Relaxed structures: LaRh2Ga2

In LaRh2Ga2, every Rh atom was replaced by Co, Cu or Ir. Each began in the structure of LaRh2Ga2, and the atoms and the lattice relaxed within its symmetry.

LaRh2Ga2 (P4/nmm), relaxed in PBEsol:
{"group": "P4/nmm", "origin": 2, "cell": {"a": 4.291, "c": 9.991}, "sites": [["Ga", "2b", 0.25, 0.75, 0.5], ["Ga", "2c", 0.25, 0.25, 0.1234], ["La", "2c", 0.25, 0.25, 0.7607], ["Rh", "2a", 0.25, 0.75, 0], ["Rh", "2c", 0.25, 0.25, 0.3723]]}

LaRh2Ga2 (P4/nmm), relaxed in r2SCAN+rVV10:
{"group": "P4/nmm", "origin": 2, "cell": {"a": 4.316, "c": 9.987}, "sites": [["Ga", "2b", 0.25, 0.75, 0.5], ["Ga", "2c", 0.25, 0.25, 0.1226], ["La", "2c", 0.25, 0.25, 0.7604], ["Rh", "2a", 0.25, 0.75, 0], ["Rh", "2c", 0.25, 0.25, 0.3731]]}

LaRh2Ga2 (P4/nmm), relaxed in HSE06:
{"group": "P4/nmm", "origin": 2, "cell": {"a": 4.337, "c": 9.98}, "sites": [["Ga", "2b", 0.25, 0.75, 0.5], ["Ga", "2c", 0.25, 0.25, 0.1215], ["La", "2c", 0.25, 0.25, 0.7616], ["Rh", "2a", 0.25, 0.75, 0], ["Rh", "2c", 0.25, 0.25, 0.3733]]}

LaCo2Ga2 (P4/nmm), relaxed in PBEsol:
{"group": "P4/nmm", "origin": 2, "cell": {"a": 4.128, "c": 9.733}, "sites": [["Co", "2a", 0.25, 0.75, 0], ["Co", "2c", 0.25, 0.25, 0.3702], ["Ga", "2b", 0.25, 0.75, 0.5], ["Ga", "2c", 0.25, 0.25, 0.1198], ["La", "2c", 0.25, 0.25, 0.7605]]}

LaCo2Ga2 (P4/nmm), relaxed in r2SCAN+rVV10:
{"group": "P4/nmm", "origin": 2, "cell": {"a": 4.153, "c": 9.747}, "sites": [["Co", "2a", 0.25, 0.75, 0], ["Co", "2c", 0.25, 0.25, 0.3711], ["Ga", "2b", 0.25, 0.75, 0.5], ["Ga", "2c", 0.25, 0.25, 0.1187], ["La", "2c", 0.25, 0.25, 0.7606]]}

LaCo2Ga2 (P4/nmm), relaxed in HSE06:
{"group": "P4/nmm", "origin": 2, "cell": {"a": 4.194, "c": 9.633}, "sites": [["Co", "2a", 0.25, 0.75, 0], ["Co", "2c", 0.25, 0.25, 0.371], ["Ga", "2b", 0.25, 0.75, 0.5], ["Ga", "2c", 0.25, 0.25, 0.1163], ["La", "2c", 0.25, 0.25, 0.7635]]}

LaCu2Ga2 (P4/nmm), relaxed in r2SCAN:
{"group": "P4/nmm", "origin": 2, "cell": {"a": 4.279, "c": 10.001}, "sites": [["Cu", "2a", 0.25, 0.75, 0], ["Cu", "2c", 0.25, 0.25, 0.3705], ["Ga", "2b", 0.25, 0.75, 0.5], ["Ga", "2c", 0.25, 0.25, 0.1242], ["La", "2c", 0.25, 0.25, 0.7537]]}

LaCu2Ga2 (P4/nmm), relaxed in r2SCAN+rVV10:
{"group": "P4/nmm", "origin": 2, "cell": {"a": 4.262, "c": 9.95}, "sites": [["Cu", "2a", 0.25, 0.75, 0], ["Cu", "2c", 0.25, 0.25, 0.3705], ["Ga", "2b", 0.25, 0.75, 0.5], ["Ga", "2c", 0.25, 0.25, 0.1243], ["La", "2c", 0.25, 0.25, 0.7537]]}

LaCu2Ga2 (P4/nmm), relaxed in HSE06:
{"group": "P4/nmm", "origin": 2, "cell": {"a": 4.318, "c": 10.026}, "sites": [["Cu", "2a", 0.25, 0.75, 0], ["Cu", "2c", 0.25, 0.25, 0.3705], ["Ga", "2b", 0.25, 0.75, 0.5], ["Ga", "2c", 0.25, 0.25, 0.1244], ["La", "2c", 0.25, 0.25, 0.7542]]}

LaIr2Ga2 (P4/nmm), relaxed in PBEsol:
{"group": "P4/nmm", "origin": 2, "cell": {"a": 4.272, "c": 10.161}, "sites": [["Ga", "2b", 0.25, 0.75, 0.5], ["Ga", "2c", 0.25, 0.25, 0.125], ["Ir", "2a", 0.25, 0.75, 0], ["Ir", "2c", 0.25, 0.25, 0.3697], ["La", "2c", 0.25, 0.25, 0.7599]]}

LaIr2Ga2 (P4/nmm), relaxed in r2SCAN+rVV10:
{"group": "P4/nmm", "origin": 2, "cell": {"a": 4.294, "c": 10.149}, "sites": [["Ga", "2b", 0.25, 0.75, 0.5], ["Ga", "2c", 0.25, 0.25, 0.124], ["Ir", "2a", 0.25, 0.75, 0], ["Ir", "2c", 0.25, 0.25, 0.3704], ["La", "2c", 0.25, 0.25, 0.7597]]}

LaIr2Ga2 (P4/nmm), relaxed in HSE06:
{"group": "P4/nmm", "origin": 2, "cell": {"a": 4.309, "c": 10.168}, "sites": [["Ga", "2b", 0.25, 0.75, 0.5], ["Ga", "2c", 0.25, 0.25, 0.1231], ["Ir", "2a", 0.25, 0.75, 0], ["Ir", "2c", 0.25, 0.25, 0.3702], ["La", "2c", 0.25, 0.25, 0.7609]]}

LaCu2Ga2 (P4/nmm), held on the lattice of LaRh2Ga2, relaxed in r2SCAN:
{"group": "P4/nmm", "origin": 2, "cell": {"a": 4.334, "c": 10.021}, "sites": [["Cu", "2a", 0.25, 0.75, 0], ["Cu", "2c", 0.25, 0.25, 0.3715], ["Ga", "2b", 0.25, 0.75, 0.5], ["Ga", "2c", 0.25, 0.25, 0.1237], ["La", "2c", 0.25, 0.25, 0.754]]}

LaCu2Ga2 (P4/nmm), held on the lattice of LaRh2Ga2, relaxed in PBEsol:
{"group": "P4/nmm", "origin": 2, "cell": {"a": 4.291, "c": 9.991}, "sites": [["Cu", "2a", 0.25, 0.75, 0], ["Cu", "2c", 0.25, 0.25, 0.3706], ["Ga", "2b", 0.25, 0.75, 0.5], ["Ga", "2c", 0.25, 0.25, 0.1249], ["La", "2c", 0.25, 0.25, 0.7544]]}

LaCu2Ga2 (P4/nmm), held on the lattice of LaRh2Ga2, relaxed in r2SCAN+rVV10:
{"group": "P4/nmm", "origin": 2, "cell": {"a": 4.316, "c": 9.987}, "sites": [["Cu", "2a", 0.25, 0.75, 0], ["Cu", "2c", 0.25, 0.25, 0.3713], ["Ga", "2b", 0.25, 0.75, 0.5], ["Ga", "2c", 0.25, 0.25, 0.1239], ["La", "2c", 0.25, 0.25, 0.754]]}

LaCu2Ga2 (P4/nmm), held on the lattice of LaRh2Ga2, relaxed in HSE06:
{"group": "P4/nmm", "origin": 2, "cell": {"a": 4.337, "c": 9.981}, "sites": [["Cu", "2a", 0.25, 0.75, 0], ["Cu", "2c", 0.25, 0.25, 0.3712], ["Ga", "2b", 0.25, 0.75, 0.5], ["Ga", "2c", 0.25, 0.25, 0.1244], ["La", "2c", 0.25, 0.25, 0.7542]]}
